Relaxed structures: Nb2WMo

One point defect at a time was put into Nb2WMo: Nb vacancy (next to 4 Mo and 4 Nb); Nb vacancy (next to 4 Nb and 4 W); Nb-on-Mo antisite. The perfect cell has 32 atoms. Its lattice was held, and the atoms relaxed.

Nb2WMo (F-43m), relaxed in r2SCAN (VASP):
{"group": "F-43m", "cell": {"a": 6.441}, "sites": [["Mo", "4c", 0.25, 0.25, 0.25], ["Nb", "4a", 0, 0, 0], ["Nb", "4d", 0.25, 0.25, 0.75], ["W", "4b", 0, 0, 0.5]]}

Nb2WMo (F-43m), relaxed in PBEsol (GPAW):
{"group": "F-43m", "cell": {"a": 6.389}, "sites": [["Mo", "4c", 0.25, 0.25, 0.25], ["Nb", "4a", 0, 0, 0], ["Nb", "4d", 0.25, 0.25, 0.75], ["W", "4b", 0, 0, 0.5]]}

A neutral Nb vacancy (next to 4 Mo and 4 Nb) in Nb2WMo (F-43m), 32-atom cell, relaxed in r2SCAN (VASP):
{"group": "F-43m", "cell": {"a": 12.883}, "sites": [["Mo", "16e", 0.1239, 0.1239, 0.8761], ["Mo", "16e", 0.1267, 0.1267, 0.3733], ["Nb", "4b", 0, 0, 0.5], ["Nb", "16e", 0.1194, 0.1194, 0.1194], ["Nb", "16e", 0.1257, 0.1257, 0.6257], ["Nb", "24g", 0.0013, 0.25, 0.25], ["W", "4c", 0.25, 0.25, 0.25], ["W", "4d", 0.25, 0.25, 0.75], ["W", "24f", 0, 0, 0.2507]]}

A neutral Nb vacancy (next to 4 Mo and 4 Nb) in Nb2WMo (F-43m), 32-atom cell, relaxed in PBEsol (GPAW):
{"group": "F-43m", "cell": {"a": 12.779}, "sites": [["Mo", "16e", 0.1241, 0.1241, 0.8759], ["Mo", "16e", 0.1266, 0.1266, 0.3734], ["Nb", "4b", 0, 0, 0.5], ["Nb", "16e", 0.1196, 0.1196, 0.1196], ["Nb", "16e", 0.1256, 0.1256, 0.6256], ["Nb", "24g", 0.0009, 0.25, 0.25], ["W", "4c", 0.25, 0.25, 0.25], ["W", "4d", 0.25, 0.25, 0.75], ["W", "24f", 0, 0, 0.2506]]}

A neutral Nb vacancy (next to 4 Nb and 4 W) in Nb2WMo (F-43m), 32-atom cell, relaxed in r2SCAN (VASP):
{"group": "F-43m", "cell": {"a": 12.883}, "sites": [["Mo", "4a", 0, 0, 0], ["Mo", "4b", 0, 0, 0.5], ["Mo", "24g", 0.0004, 0.25, 0.75], ["Nb", "4c", 0.25, 0.25, 0.25], ["Nb", "16e", 0.1242, 0.1242, 0.1242], ["Nb", "16e", 0.131, 0.131, 0.631], ["Nb", "24f", 0, 0, 0.251], ["W", "16e", 0.1234, 0.1234, 0.3766], ["W", "16e", 0.1259, 0.1259, 0.8741]]}

A neutral Nb vacancy (next to 4 Nb and 4 W) in Nb2WMo (F-43m), 32-atom cell, relaxed in PBEsol (GPAW):
{"group": "F-43m", "cell": {"a": 12.779}, "sites": [["Mo", "4a", 0, 0, 0], ["Mo", "4b", 0, 0, 0.5], ["Mo", "24g", 0.0003, 0.25, 0.75], ["Nb", "4c", 0.25, 0.25, 0.25], ["Nb", "16e", 0.1244, 0.1244, 0.1244], ["Nb", "16e", 0.1306, 0.1306, 0.6306], ["Nb", "24f", 0, 0, 0.2507], ["W", "16e", 0.1236, 0.1236, 0.3764], ["W", "16e", 0.1258, 0.1258, 0.8742]]}

A neutral Nb-on-Mo antisite in Nb2WMo (F-43m), 32-atom cell, relaxed in r2SCAN (VASP):
{"group": "F-43m", "cell": {"a": 12.883}, "sites": [["Mo", "4b", 0, 0, 0.5], ["Mo", "24g", 0, 0.25, 0.75], ["Nb", "4a", 0, 0, 0], ["Nb", "4c", 0.25, 0.25, 0.25], ["Nb", "4d", 0.25, 0.25, 0.75], ["Nb", "16e", 0.1246, 0.1246, 0.6246], ["Nb", "16e", 0.1262, 0.1262, 0.1262], ["Nb", "24f", 0, 0, 0.2498], ["W", "16e", 0.1247, 0.1247, 0.3753], ["W", "16e", 0.1262, 0.1262, 0.8738]]}

A neutral Nb-on-Mo antisite in Nb2WMo (F-43m), 32-atom cell, relaxed in PBEsol (GPAW):
{"group": "F-43m", "cell": {"a": 12.779}, "sites": [["Mo", "4b", 0, 0, 0.5], ["Mo", "24g", 0, 0.25, 0.75], ["Nb", "4a", 0, 0, 0], ["Nb", "4c", 0.25, 0.25, 0.25], ["Nb", "4d", 0.25, 0.25, 0.75], ["Nb", "16e", 0.1247, 0.1247, 0.6247], ["Nb", "16e", 0.126, 0.126, 0.126], ["Nb", "24f", 0, 0, 0.25], ["W", "16e", 0.1247, 0.1247, 0.3753], ["W", "16e", 0.126, 0.126, 0.874]]}
